Relaxed structures: YSc5N6

In YSc5N6, one Sc atom in 20 (site 2 of 3) was replaced by Hf or Pb. All runs used one cell of 48 atoms, in which the atoms and the lattice relaxed.

YSc5N6 (P4/mmm), relaxed in r2SCAN (our DFT code):
{"group": "P4/mmm", "cell": {"a": 3.243, "c": 13.684}, "sites": [["N", "1a", 0, 0, 0], ["N", "1d", 0.5, 0.5, 0.5], ["N", "2g", 0, 0, 0.3369], ["N", "2h", 0.5, 0.5, 0.1762], ["Sc", "1b", 0, 0, 0.5], ["Sc", "2g", 0, 0, 0.1754], ["Sc", "2h", 0.5, 0.5, 0.3373], ["Y", "1c", 0.5, 0.5, 0]]}

YSc5N6 (P4/mmm), relaxed in r2SCAN+rVV10 (our DFT code):
{"group": "P4/mmm", "cell": {"a": 3.236, "c": 13.656}, "sites": [["N", "1a", 0, 0, 0], ["N", "1d", 0.5, 0.5, 0.5], ["N", "2g", 0, 0, 0.3368], ["N", "2h", 0.5, 0.5, 0.176], ["Sc", "1b", 0, 0, 0.5], ["Sc", "2g", 0, 0, 0.1752], ["Sc", "2h", 0.5, 0.5, 0.3372], ["Y", "1c", 0.5, 0.5, 0]]}

Hf substituting for Sc (site 2 of 3) in YSc5N6 (P4/mmm), 1 in 20, relaxed in r2SCAN (our DFT code):
{"group": "I4mm", "cell": {"a": 6.48, "c": 27.387}, "sites": [["Hf", "2a", 0, 0, 0.4183], ["N", "2a", 0, 0, 0.1621], ["N", "2a", 0, 0, 0.339], ["N", "2a", 0, 0, 0.499], ["N", "2a", 0, 0, 0.662], ["N", "2a", 0, 0, 0.8386], ["N", "2a", 0, 0, 0.9995], ["N", "4b", 0, 0.5, 0.1621], ["N", "4b", 0, 0.5, 0.3381], ["N", "4b", 0, 0.5, 0.5], ["N", "8c", 0.246, 0.246, 0.4185], ["N", "8c", 0.2499, 0.2499, 0.5815], ["N", "8c", 0.25, 0.25, 0.2518], ["Sc", "2a", 0, 0, 0.0817], ["Sc", "2a", 0, 0, 0.5815], ["Sc", "2a", 0, 0, 0.9184], ["Sc", "4b", 0, 0.5, 0.0814], ["Sc", "4b", 0, 0.5, 0.4183], ["Sc", "8c", 0.2487, 0.2487, 0.8364], ["Sc", "8c", 0.2489, 0.2489, 0.0006], ["Sc", "8c", 0.25, 0.25, 0.1618], ["Y", "2a", 0, 0, 0.2497], ["Y", "2a", 0, 0, 0.7493], ["Y", "4b", 0, 0.5, 0.2497]]}

Hf substituting for Sc (site 2 of 3) in YSc5N6 (P4/mmm), 1 in 20, relaxed in PBEsol (Quantum ESPRESSO):
{"group": "I4mm", "cell": {"a": 6.435, "c": 27.181}, "sites": [["Hf", "2a", 0, 0, 0.4183], ["N", "2a", 0, 0, 0.1622], ["N", "2a", 0, 0, 0.3386], ["N", "2a", 0, 0, 0.4992], ["N", "2a", 0, 0, 0.6621], ["N", "2a", 0, 0, 0.8383], ["N", "2a", 0, 0, 0.9996], ["N", "4b", 0, 0.5, 0], ["N", "4b", 0, 0.5, 0.1622], ["N", "4b", 0, 0.5, 0.3379], ["N", "8c", 0.2465, 0.2465, 0.4184], ["N", "8c", 0.2499, 0.2499, 0.5816], ["N", "8c", 0.25, 0.25, 0.2516], ["Sc", "2a", 0, 0, 0.0817], ["Sc", "2a", 0, 0, 0.5816], ["Sc", "2a", 0, 0, 0.9183], ["Sc", "4b", 0, 0.5, 0.0815], ["Sc", "4b", 0, 0.5, 0.4183], ["Sc", "8c", 0.2487, 0.2487, 0.8363], ["Sc", "8c", 0.2488, 0.2488, 0.0006], ["Sc", "8c", 0.25, 0.25, 0.1621], ["Y", "2a", 0, 0, 0.2497], ["Y", "2a", 0, 0, 0.7494], ["Y", "4b", 0, 0.5, 0.2497]]}

Hf substituting for Sc (site 2 of 3) in YSc5N6 (P4/mmm), 1 in 20, relaxed in r2SCAN+rVV10 (our DFT code):
{"group": "I4mm", "cell": {"a": 6.467, "c": 27.325}, "sites": [["Hf", "2a", 0, 0, 0.4183], ["N", "2a", 0, 0, 0.1622], ["N", "2a", 0, 0, 0.3389], ["N", "2a", 0, 0, 0.499], ["N", "2a", 0, 0, 0.662], ["N", "2a", 0, 0, 0.8385], ["N", "2a", 0, 0, 0.9996], ["N", "4b", 0, 0.5, 0.1621], ["N", "4b", 0, 0.5, 0.338], ["N", "4b", 0, 0.5, 0.5], ["N", "8c", 0.2461, 0.2461, 0.4184], ["N", "8c", 0.2499, 0.2499, 0.5815], ["N", "8c", 0.25, 0.25, 0.2517], ["Sc", "2a", 0, 0, 0.0817], ["Sc", "2a", 0, 0, 0.5815], ["Sc", "2a", 0, 0, 0.9184], ["Sc", "4b", 0, 0.5, 0.0814], ["Sc", "4b", 0, 0.5, 0.4183], ["Sc", "8c", 0.2487, 0.2487, 0.8363], ["Sc", "8c", 0.2489, 0.2489, 0.0006], ["Sc", "8c", 0.25, 0.25, 0.1619], ["Y", "2a", 0, 0, 0.2496], ["Y", "2a", 0, 0, 0.7493], ["Y", "4b", 0, 0.5, 0.2497]]}

Pb substituting for Sc (site 2 of 3) in YSc5N6 (P4/mmm), 1 in 20, relaxed in r2SCAN (our DFT code):
{"group": "I4mm", "cell": {"a": 6.505, "c": 27.413}, "sites": [["N", "2a", 0, 0, 0.0007], ["N", "2a", 0, 0, 0.1623], ["N", "2a", 0, 0, 0.3362], ["N", "2a", 0, 0, 0.5015], ["N", "2a", 0, 0, 0.6618], ["N", "2a", 0, 0, 0.8374], ["N", "4b", 0, 0.5, 0.1621], ["N", "4b", 0, 0.5, 0.3381], ["N", "4b", 0, 0.5, 0.5], ["N", "8c", 0.243, 0.243, 0.9185], ["N", "8c", 0.2499, 0.2499, 0.0817], ["N", "8c", 0.2499, 0.2499, 0.7515], ["Pb", "2a", 0, 0, 0.4183], ["Sc", "2a", 0, 0, 0.0821], ["Sc", "2a", 0, 0, 0.582], ["Sc", "2a", 0, 0, 0.9183], ["Sc", "4b", 0, 0.5, 0.0817], ["Sc", "4b", 0, 0.5, 0.4183], ["Sc", "8c", 0.247, 0.247, 0.8357], ["Sc", "8c", 0.2473, 0.2473, 0.0011], ["Sc", "8c", 0.2499, 0.2499, 0.1619], ["Y", "2a", 0, 0, 0.2495], ["Y", "2a", 0, 0, 0.7489], ["Y", "4b", 0, 0.5, 0.2495]]}

Pb substituting for Sc (site 2 of 3) in YSc5N6 (P4/mmm), 1 in 20, relaxed in PBEsol (Quantum ESPRESSO):
{"group": "I4mm", "cell": {"a": 6.459, "c": 27.223}, "sites": [["N", "2a", 0, 0, 0.0008], ["N", "2a", 0, 0, 0.1624], ["N", "2a", 0, 0, 0.3357], ["N", "2a", 0, 0, 0.5019], ["N", "2a", 0, 0, 0.662], ["N", "2a", 0, 0, 0.8372], ["N", "4b", 0, 0.5, 0], ["N", "4b", 0, 0.5, 0.1622], ["N", "4b", 0, 0.5, 0.338], ["N", "8c", 0.2424, 0.2424, 0.9184], ["N", "8c", 0.2498, 0.2498, 0.0818], ["N", "8c", 0.2498, 0.2498, 0.7516], ["Pb", "2a", 0, 0, 0.4182], ["Sc", "2a", 0, 0, 0.0821], ["Sc", "2a", 0, 0, 0.5819], ["Sc", "2a", 0, 0, 0.9183], ["Sc", "4b", 0, 0.5, 0.0817], ["Sc", "4b", 0, 0.5, 0.4182], ["Sc", "8c", 0.247, 0.247, 0.8355], ["Sc", "8c", 0.2473, 0.2473, 0.0011], ["Sc", "8c", 0.2499, 0.2499, 0.1621], ["Y", "2a", 0, 0, 0.2495], ["Y", "2a", 0, 0, 0.7489], ["Y", "4b", 0, 0.5, 0.2495]]}

Pb substituting for Sc (site 2 of 3) in YSc5N6 (P4/mmm), 1 in 20, relaxed in r2SCAN+rVV10 (our DFT code):
{"group": "I4mm", "cell": {"a": 6.491, "c": 27.355}, "sites": [["N", "2a", 0, 0, 0.0007], ["N", "2a", 0, 0, 0.1624], ["N", "2a", 0, 0, 0.3361], ["N", "2a", 0, 0, 0.5015], ["N", "2a", 0, 0, 0.6619], ["N", "2a", 0, 0, 0.8373], ["N", "4b", 0, 0.5, 0.1622], ["N", "4b", 0, 0.5, 0.3381], ["N", "4b", 0, 0.5, 0.5], ["N", "8c", 0.2431, 0.2431, 0.9185], ["N", "8c", 0.2499, 0.2499, 0.0817], ["N", "8c", 0.2499, 0.2499, 0.7515], ["Pb", "2a", 0, 0, 0.4182], ["Sc", "2a", 0, 0, 0.0821], ["Sc", "2a", 0, 0, 0.582], ["Sc", "2a", 0, 0, 0.9183], ["Sc", "4b", 0, 0.5, 0.0817], ["Sc", "4b", 0, 0.5, 0.4183], ["Sc", "8c", 0.247, 0.247, 0.8356], ["Sc", "8c", 0.2474, 0.2474, 0.0011], ["Sc", "8c", 0.2499, 0.2499, 0.1621], ["Y", "2a", 0, 0, 0.2495], ["Y", "2a", 0, 0, 0.7489], ["Y", "4b", 0, 0.5, 0.2495]]}
